Relaxed structures: Ga6Se5S

One point defect at a time was put into a sheet of Ga6Se5S: Ga vacancy (site 1 of 6); Se vacancy (site 4 of 5). The perfect cell has 36 atoms. Its lattice was held, and the atoms relaxed.

A sheet of Ga6Se5S, relaxed in r2SCAN:
36
Lattice="-5.6116 9.7118 0 -5.6116 -9.7118 0 0 0 17.8701" pbc="T T F"
Se -5.612 -5.395 6.532
Se -7.482 4.316 6.532
Se -3.741 4.316 6.532
Se -7.482 -2.153 6.556
Se -3.741 -2.153 6.556
Se -9.353 1.076 6.569
Se -5.612 1.076 6.569
Se -1.871 1.076 6.569
Se -5.612 7.559 6.556
Ga -7.482 -6.464 7.708
Ga -3.741 -6.464 7.708
Ga -5.612 -3.242 7.712
Ga -7.482 -0.002 7.737
Ga -3.741 -0.002 7.737
Ga -5.612 3.248 7.708
Ga -7.482 6.469 7.712
Ga -3.741 6.469 7.712
Ga -5.612 9.709 7.737
Ga -7.482 -6.434 10.147
Ga -3.741 -6.434 10.147
Ga -5.612 3.277 10.147
Ga -5.612 -3.279 10.15
Ga -7.482 -0.002 10.177
Ga -3.741 -0.002 10.177
Ga -7.482 6.433 10.15
Ga -3.741 6.433 10.15
Ga -5.612 9.71 10.177
S -5.612 -5.396 11.157
S -7.482 4.316 11.157
S -3.741 4.316 11.157
Se -7.482 -2.193 11.323
Se -3.741 -2.193 11.323
Se -9.353 1.112 11.328
Se -5.612 1.112 11.328
Se -1.871 1.112 11.328
Se -5.612 7.518 11.323

A sheet of Ga6Se5S, relaxed in PBEsol:
36
Lattice="-5.5712 9.6402 0 -5.5712 -9.6402 0 0 0 17.8701" pbc="T T F"
Se -5.571 -5.356 6.517
Se -7.428 -2.137 6.54
Se -3.714 -2.137 6.54
Se -7.428 4.284 6.517
Se -3.714 4.284 6.517
Se -5.571 7.503 6.54
Se -9.285 1.068 6.554
Se -5.571 1.068 6.554
Se -1.857 1.068 6.554
Ga -7.428 -6.415 7.713
Ga -3.714 -6.415 7.713
Ga -5.571 -3.219 7.716
Ga -7.428 -0.002 7.74
Ga -3.714 -0.002 7.74
Ga -5.571 3.225 7.713
Ga -7.428 6.421 7.716
Ga -3.714 6.421 7.716
Ga -5.571 9.638 7.74
Ga -7.428 -6.387 10.145
Ga -3.714 -6.387 10.145
Ga -5.571 -3.254 10.146
Ga -5.571 3.254 10.145
Ga -7.428 6.386 10.146
Ga -3.714 6.386 10.146
Ga -7.428 -0.003 10.172
Ga -3.714 -0.003 10.172
Ga -5.571 9.638 10.172
S -5.571 -5.356 11.173
S -7.428 4.284 11.173
S -3.714 4.284 11.173
Se -7.428 -2.177 11.338
Se -3.714 -2.177 11.338
Se -9.285 1.103 11.343
Se -5.571 1.103 11.343
Se -1.857 1.103 11.343
Se -5.571 7.463 11.338

A neutral Ga vacancy (site 1 of 6) in a sheet of Ga6Se5S, 36-atom cell, relaxed in r2SCAN:
35
Lattice="-5.6116 9.7118 0 -5.6116 -9.7118 0 0 0 17.8701" pbc="T T F"
Se -5.612 1.168 6.441
Se -9.413 1.207 6.5
Se -1.811 1.207 6.5
Se -7.531 4.321 6.592
Se -3.692 4.321 6.592
Se -5.612 7.626 6.556
Se -7.36 -2.1 6.727
Se -3.863 -2.1 6.727
Se -5.612 -5.084 7.116
Ga -9.331 -3.191 7.625
Ga -1.892 -3.191 7.625
Ga -7.511 0.16 7.638
Ga -3.712 0.16 7.638
Ga -5.612 -9.619 7.715
Ga -5.612 3.264 7.696
Ga -9.345 3.244 7.895
Ga -1.879 3.244 7.895
Ga -5.612 -2.955 8.44
Ga -7.485 -0.005 10.057
Ga -3.739 -0.005 10.057
Ga -5.612 3.214 10.148
Ga -7.502 6.344 10.077
Ga -3.721 6.344 10.077
Ga -5.612 9.7 10.173
Ga -7.396 -6.545 10.322
Ga -3.827 -6.545 10.322
Se -7.178 -2.4 10.592
Se -4.046 -2.4 10.592
S -7.474 4.28 11.128
S -3.749 4.28 11.128
Se -5.612 7.449 11.18
S -5.612 -5.564 11.288
Se -5.612 1.033 11.283
Se -9.306 0.921 11.388
Se -1.917 0.921 11.388

A neutral Ga vacancy (site 1 of 6) in a sheet of Ga6Se5S, 36-atom cell, relaxed in PBEsol:
35
Lattice="-5.5712 9.6402 0 -5.5712 -9.6402 0 0 0 17.8701" pbc="T T F"
Se -5.571 1.159 6.422
Se -9.347 1.196 6.469
Se -1.795 1.196 6.469
Se -7.48 4.283 6.582
Se -3.662 4.283 6.582
Se -5.571 7.572 6.552
Se -7.281 -2.093 6.732
Se -3.861 -2.093 6.732
Se -5.571 -5.036 7.116
Ga -9.255 -3.165 7.627
Ga -1.888 -3.165 7.627
Ga -7.46 0.164 7.638
Ga -3.683 0.164 7.638
Ga -5.571 -9.538 7.716
Ga -5.571 3.235 7.701
Ga -9.278 3.205 7.895
Ga -1.864 3.205 7.895
Ga -5.571 -2.943 8.486
Ga -7.434 0.002 10.054
Ga -3.708 0.002 10.054
Ga -5.571 3.181 10.141
Ga -7.449 6.297 10.072
Ga -3.694 6.297 10.072
Ga -5.571 -9.637 10.164
Ga -7.347 -6.504 10.317
Ga -3.796 -6.504 10.317
Se -7.106 -2.388 10.601
Se -4.036 -2.388 10.601
S -7.42 4.244 11.139
S -3.722 4.244 11.139
Se -5.571 7.401 11.186
S -5.571 -5.471 11.253
Se -5.571 1.021 11.303
Se -9.242 0.915 11.414
Se -1.901 0.915 11.414

A neutral Se vacancy (site 4 of 5) in a sheet of Ga6Se5S, 36-atom cell, relaxed in r2SCAN:
35
Lattice="-5.6116 9.7118 0 -5.6116 -9.7118 0 0 0 17.8701" pbc="T T F"
Se -9.353 1.08 6.518
Se -3.741 4.315 6.492
Se -5.572 -5.299 6.575
Se -7.386 -2.163 6.595
Se -5.549 0.991 6.609
Se -1.933 0.991 6.609
Se -7.521 4.413 6.575
Se -5.707 7.549 6.595
Ga -3.741 -6.472 7.687
Ga -5.355 -3.084 7.749
Ga -2.127 -3.084 7.749
Ga -11.213 0.007 7.713
Ga -7.492 0.007 7.713
Ga -5.604 3.246 7.678
Ga -1.878 3.246 7.678
Ga -3.741 6.461 7.683
Ga -3.741 -0.341 7.761
Ga -3.741 -6.457 10.123
Ga -7.485 -6.434 10.117
Ga -5.609 3.278 10.117
Ga -3.741 6.431 10.12
Ga -5.545 -3.24 10.205
Ga -1.937 -3.24 10.205
Ga -3.741 -0.08 10.22
Ga -11.201 0.014 10.151
Ga -7.504 0.014 10.151
S -5.61 -5.396 11.121
S -7.484 4.316 11.121
S -3.741 4.317 11.128
Se -7.486 -2.186 11.289
Se -9.353 1.116 11.346
Se -5.615 1.111 11.295
Se -1.867 1.111 11.295
Se -5.608 7.525 11.289
Se -3.741 -2.196 11.509

A neutral Se vacancy (site 4 of 5) in a sheet of Ga6Se5S, 36-atom cell, relaxed in PBEsol:
35
Lattice="-5.5712 9.6402 0 -5.5712 -9.6402 0 0 0 17.8701" pbc="T T F"
Se -9.285 1.071 6.491
Se -3.714 4.283 6.477
Se -5.53 -5.248 6.568
Se -7.32 -2.152 6.587
Se -5.5 0.977 6.601
Se -1.928 0.977 6.601
Se -7.469 4.392 6.568
Se -5.68 7.488 6.587
Ga -11.128 0.008 7.713
Ga -7.442 0.008 7.713
Ga -9.285 3.21 7.688
Ga -5.565 3.224 7.681
Ga -1.863 3.224 7.681
Ga -3.714 6.414 7.684
Ga -5.28 -3.044 7.752
Ga -2.148 -3.044 7.752
Ga -3.714 -0.367 7.766
Ga -7.431 -6.387 10.112
Ga -3.714 -6.414 10.117
Ga -11.116 0.016 10.142
Ga -7.454 0.016 10.142
Ga -5.569 3.254 10.112
Ga -3.714 6.384 10.112
Ga -5.492 -3.209 10.203
Ga -1.936 -3.209 10.203
Ga -3.714 -0.096 10.219
S -5.568 -5.356 11.13
S -7.431 4.285 11.13
S -3.714 4.285 11.14
Se -7.43 -2.169 11.296
Se -5.574 1.099 11.302
Se -1.854 1.099 11.302
Se -5.57 7.471 11.296
Se -9.285 1.107 11.364
Se -3.714 -2.18 11.547
